Relaxed structures: FeSO4

One point defect at a time was put into FeSO4: O vacancy (1-fold site); H interstitial; Li interstitial. The perfect cell has 48 atoms. Its lattice was held, and the atoms relaxed.

A neutral O vacancy (1-fold site) in FeSO4 (Pnma), 48-atom cell, spin-polarized, relaxed in r2SCAN:
47
Lattice="0 6.7872 4.797 0 -6.7872 4.797 8.7078 0 0" pbc="T T T"
O 3.278 0.493 0.815
O 5.406 -1.697 1.211
O 7.609 0.497 1.564
O 5.653 1.681 2.25
S 7.151 1.709 2.257
Fe 4.39 -3.344 2.43
Fe 4.39 -0.05 2.43
S 1.55 -1.697 2.495
O 3.049 -1.697 2.51
Fe 4.233 3.264 2.539
O 1.109 -2.924 3.17
O 1.109 -0.47 3.17
O 1.135 3.866 3.19
O 7.677 -5.094 3.647
O 3.299 -5.033 3.565
O 3.299 1.64 3.565
O 7.677 1.701 3.647
O 5.481 3.872 3.929
O 5.44 -2.922 4.016
O 5.44 -0.472 4.016
O 7.443 -1.697 4.546
S 5.925 5.09 4.625
O 7.418 5.09 4.601
Fe 8.654 -3.37 4.744
Fe 8.654 -0.024 4.744
S 5.895 -1.697 4.78
Fe 0.013 3.386 4.78
O 1.304 -5.074 4.986
S 2.796 -5.069 4.966
O 1.304 1.68 4.986
S 2.796 1.675 4.966
O 3.278 2.9 5.612
O 3.248 -3.85 5.654
O 3.248 0.456 5.654
O 1.092 -1.697 5.912
O 1.04 5.09 5.897
O 7.582 -3.842 6.387
O 7.582 0.448 6.387
O 7.609 2.897 6.361
O 5.653 1.713 7.047
S 7.151 1.685 7.054
S 1.579 -1.697 7.303
Fe 4.233 0.129 7.336
O 3.093 -1.697 7.352
O 1.135 -0.473 7.987
O 5.481 -0.479 8.726
Fe 0.013 0.007 9.577

A neutral O vacancy (1-fold site) in FeSO4 (Pnma), 48-atom cell, spin-polarized, relaxed in PBEsol:
47
Lattice="0 6.7025 4.8128 0 -6.7025 4.8128 8.6835 0 0" pbc="T T T"
O 3.275 0.47 0.826
O 5.382 -1.676 1.225
O 7.598 0.466 1.563
O 5.627 1.655 2.249
S 7.135 1.686 2.257
Fe 4.381 -3.297 2.435
Fe 4.381 -0.054 2.435
S 1.541 -1.676 2.505
O 3.054 -1.676 2.532
Fe 4.207 3.223 2.561
O 1.099 -2.91 3.184
O 1.099 -0.441 3.184
O 1.106 3.794 3.203
O 3.303 -4.964 3.577
O 3.303 1.613 3.577
O 7.669 -5.029 3.656
O 7.669 1.678 3.656
O 5.462 3.798 3.948
O 5.427 -2.906 4.01
O 5.427 -0.445 4.01
O 7.447 -1.676 4.543
S 5.903 5.027 4.642
O 7.41 5.027 4.618
Fe 8.625 -3.327 4.75
S 5.876 -1.676 4.785
Fe 8.625 -0.024 4.75
Fe 0.01 3.342 4.793
O 1.291 -5.001 5.011
S 2.796 -4.998 4.99
O 1.291 1.65 5.011
S 2.796 1.647 4.99
O 3.275 2.882 5.639
O 3.254 -3.772 5.678
O 3.254 0.42 5.678
O 1.081 -1.676 5.929
O 1.035 5.027 5.912
O 7.564 -3.773 6.395
O 7.564 0.422 6.395
O 7.598 2.885 6.375
O 5.627 1.696 7.061
S 7.135 1.666 7.07
S 1.559 -1.676 7.334
O 3.083 -1.676 7.405
Fe 4.207 0.128 7.374
O 1.106 -0.443 8.016
O 5.462 -0.447 8.761
Fe 0.01 0.009 9.606

A neutral H interstitial in FeSO4 (Pnma), 48-atom cell, spin-polarized, relaxed in r2SCAN:
49
Lattice="0 6.7872 4.797 0 -6.7872 4.797 8.7078 0 0" pbc="T T T"
Fe 0.013 0 0.043
O 3.279 0.497 0.807
O 5.429 -1.707 1.298
O 7.674 0.458 1.682
O 5.741 1.752 2.179
S 7.214 1.679 2.339
Fe 4.373 -3.386 2.417
Fe 4.394 0.015 2.39
Fe 4.395 3.391 2.402
S 1.606 -1.674 2.52
H 0.192 3.48 2.471
O 3.097 -1.672 2.57
O 0.94 3.876 3.08
O 1.148 -2.916 3.155
O 1.126 -0.465 3.196
O 3.372 1.682 3.542
O 7.613 -5.154 3.733
O 7.636 1.699 3.75
O 5.443 -2.915 4.037
O 5.469 -0.463 4.013
O 5.486 3.86 4.015
Fe 8.617 -3.449 4.619
S 5.898 -1.687 4.703
O 7.397 -1.711 4.695
S 5.933 5.08 4.701
O 7.432 5.087 4.68
Fe 8.697 0.034 4.772
O 1.313 -5.098 4.935
S 2.809 -5.071 4.929
O 1.346 1.741 4.919
S 2.845 1.702 4.927
Fe 0.087 3.43 5.009
O 3.234 -3.848 5.627
O 3.255 0.479 5.632
O 3.3 2.928 5.597
O 1.128 -1.636 5.848
O 1.128 5.126 5.902
O 5.381 -1.676 6.094
O 7.628 0.494 6.41
O 7.811 -3.881 6.492
O 7.599 2.944 6.522
O 5.651 1.685 7.056
S 7.143 1.683 7.115
S 1.557 -1.607 7.237
Fe 4.38 0.01 7.228
O 3.003 -1.738 7.455
O 1.056 -0.457 7.961
O 3.326 1.728 8.336
O 5.473 -0.486 8.823

A neutral H interstitial in FeSO4 (Pnma), 48-atom cell, spin-polarized, relaxed in PBEsol:
49
Lattice="0 6.7025 4.8128 0 -6.7025 4.8128 8.6835 0 0" pbc="T T T"
Fe 0.016 -0.015 0.036
O 3.295 0.47 0.822
O 5.416 -1.684 1.297
O 7.658 0.412 1.685
O 5.719 1.734 2.172
Fe 4.362 -3.346 2.428
Fe 4.373 0.025 2.421
S 7.198 1.634 2.353
H 0.132 3.408 2.462
S 1.604 -1.649 2.554
O 3.107 -1.646 2.623
O 0.912 3.831 3.104
O 1.132 -2.904 3.169
O 1.116 -0.433 3.231
O 3.337 1.684 3.551
O 7.585 -5.1 3.741
O 7.611 1.657 3.772
O 5.428 -2.908 4.039
O 5.466 -0.438 4.02
O 5.443 3.782 4.02
Fe 8.594 -3.455 4.633
O 7.408 5.024 4.637
S 5.894 -1.675 4.705
O 7.407 -1.712 4.677
S 5.893 5.015 4.698
Fe 0 0.033 4.802
O 1.306 -5.042 4.994
S 2.816 -5.012 4.953
O 1.314 1.749 4.98
S 2.827 1.701 4.955
Fe 0.095 3.46 5.027
O 3.247 -3.773 5.637
O 3.242 0.461 5.645
O 3.299 2.928 5.627
O 1.116 -1.609 5.866
O 1.154 5.08 5.932
O 5.384 -1.663 6.111
O 7.616 0.46 6.419
O 7.823 -3.828 6.523
O 7.605 2.93 6.54
O 5.627 1.665 7.052
S 7.131 1.662 7.123
Fe 4.373 -3.352 7.216
Fe 4.369 0.005 7.225
S 1.545 -1.581 7.269
O 3.007 -1.717 7.479
O 1.059 -0.409 7.987
O 3.315 1.695 8.36
O 5.428 -0.46 8.834

A neutral Li interstitial in FeSO4 (Pnma), 48-atom cell, spin-polarized, relaxed in r2SCAN:
49
Lattice="0 6.7872 4.797 0 -6.7872 4.797 8.7078 0 0" pbc="T T T"
O 3.293 0.477 0.797
O 5.418 -1.71 1.3
O 7.583 0.474 1.549
S 7.156 1.697 2.242
O 5.669 1.697 2.303
Fe 4.361 -3.382 2.403
Fe 4.419 -0.036 2.372
O 3.042 -1.674 2.537
S 1.555 -1.65 2.477
Li 1.319 1.697 2.689
O 1.101 -0.39 3.13
O 1.101 3.783 3.13
O 1.063 -2.841 3.173
O 3.215 1.697 3.492
O 7.777 1.697 3.594
O 7.696 -5.09 3.663
O 5.417 -2.908 4.028
O 5.434 -0.458 4.031
O 5.434 3.851 4.031
O 7.385 -1.699 4.63
O 7.385 5.093 4.63
Fe 8.665 -3.386 4.73
S 5.892 -1.688 4.69
S 5.892 5.081 4.69
Fe 8.697 -0.045 4.831
Fe 8.697 3.439 4.831
S 2.805 -5.09 4.937
O 1.3 1.697 4.941
S 2.803 1.697 4.932
O 1.302 -5.09 5.132
O 3.293 -3.871 5.595
O 3.27 0.476 5.583
O 3.27 2.918 5.583
O 1.066 -1.735 5.878
O 1.066 5.129 5.878
O 5.418 -1.684 6.097
O 7.583 -3.868 6.346
O 7.576 0.472 6.397
O 7.576 2.921 6.397
O 5.647 1.697 7.103
S 7.143 1.697 7.079
Fe 4.419 -3.358 7.169
Fe 4.361 -0.012 7.2
S 1.555 -1.744 7.274
O 3.042 -1.719 7.334
O 1.063 -0.552 7.97
O 3.179 1.697 8.311
O 5.417 -0.486 8.825
Fe 8.665 -0.007 9.527

A neutral Li interstitial in FeSO4 (Pnma), 48-atom cell, spin-polarized, relaxed in PBEsol:
49
Lattice="0 6.7025 4.8128 0 -6.7025 4.8128 8.6835 0 0" pbc="T T T"
O 3.292 0.447 0.809
O 5.392 -1.691 1.301
O 7.572 0.444 1.559
S 7.134 1.676 2.248
O 5.633 1.676 2.288
Fe 4.356 -3.341 2.406
Fe 4.407 -0.049 2.379
S 1.547 -1.645 2.492
O 3.048 -1.664 2.552
Li 1.317 1.676 2.682
O 1.09 -0.377 3.146
O 1.09 3.729 3.146
O 1.061 -2.844 3.195
O 3.199 1.676 3.504
O 7.743 1.676 3.619
O 7.67 -5.027 3.682
O 5.399 -2.897 4.034
O 5.412 -0.429 4.035
O 5.412 3.78 4.035
O 7.378 -1.675 4.636
O 7.378 5.026 4.636
S 5.87 -1.667 4.698
S 5.87 5.018 4.698
Fe 8.641 -3.344 4.753
Fe 8.672 -0.046 4.836
Fe 8.672 3.397 4.836
S 2.805 -5.027 4.961
O 1.275 1.676 4.973
S 2.793 1.676 4.954
O 1.29 -5.027 5.164
O 3.292 -3.799 5.622
O 3.263 0.447 5.608
O 3.263 2.905 5.608
O 1.053 -1.696 5.9
O 1.053 5.048 5.9
O 5.392 -1.66 6.114
O 7.572 -3.796 6.371
O 7.575 0.442 6.417
O 7.575 2.909 6.417
O 5.623 1.676 7.095
S 7.134 1.676 7.095
Fe 4.407 -3.302 7.191
Fe 4.356 -0.011 7.219
S 1.547 -1.706 7.304
O 3.048 -1.687 7.365
O 1.061 -0.507 8.008
O 3.181 1.676 8.342
O 5.399 -0.455 8.846
Fe 8.641 -0.007 9.565
